Relaxed structures: InAlTe3

In InAlTe3, one Al atom in 6 was replaced by Sn or Pb. All runs used one cell of 30 atoms, in which the atoms and the lattice relaxed.

Sn substituting for Al in InAlTe3 (R-3), 1 in 6, relaxed in PBEsol (VASP):
30
Lattice="-7.2254 0 0 3.6127 -6.2574 0 0 0 19.6874" pbc="T T T"
Al -3.613 -2.086 0.26
Te 0.958 -6.112 1.593
Te -2.159 -4.031 1.593
Te 1.202 -2.372 1.593
In 0 0 2.728
In 0 -4.172 3.813
Te -4.572 -4.306 4.952
Te -1.211 -1.806 4.952
Te -5.056 -0.146 4.952
Al -3.613 -2.086 6.321
Al 0 0 6.702
Te -2.676 -4.039 8.097
Te -5.773 -1.92 8.097
Te -2.389 -0.298 8.097
In 0 -4.172 9.152
In -3.613 -2.086 10.334
Te -1.166 -5.947 11.404
Te 2.12 -4.294 11.404
Te -0.954 -2.274 11.404
Sn 0 0 13.064
Al 0 -4.172 13.183
Te 1.288 -5.991 14.888
Te -2.22 -4.378 14.888
Te 0.932 -2.146 14.888
In -3.613 -2.086 15.954
In 0 0 16.984
Te -4.793 -3.9 18.172
Te -1.452 -2.201 18.172
Te -4.593 -0.157 18.172
Al 0 -4.172 19.499

Pb substituting for Al in InAlTe3 (R-3), 1 in 6, relaxed in PBEsol (VASP):
30
Lattice="-7.2567 0 0 3.6283 -6.2845 0 0 0 19.6933" pbc="T T T"
Al -3.628 -2.095 0.277
Te 0.958 -6.133 1.598
Te -2.162 -4.048 1.598
Te 1.204 -2.388 1.598
In 0 0 2.711
In 0 -4.19 3.816
Te -4.59 -4.326 4.939
Te -1.215 -1.812 4.939
Te -5.08 -0.146 4.939
Al -3.628 -2.095 6.306
Al 0 0 6.684
Te -2.684 -4.064 8.072
Te -5.806 -1.928 8.072
Te -2.395 -0.292 8.072
In 0 -4.19 9.153
In -3.628 -2.095 10.286
Te -1.042 -5.972 11.405
Te 2.065 -4.201 11.405
Te -1.023 -2.396 11.405
Pb 0 0 12.973
Al 0 -4.19 13.282
Te 1.279 -6.033 14.934
Te -2.236 -4.375 14.934
Te 0.957 -2.161 14.934
In -3.628 -2.095 15.981
In 0 0 16.98
Te -4.802 -3.925 18.201
Te -1.456 -2.196 18.201
Te -4.627 -0.163 18.201
Al 0 -4.19 19.503
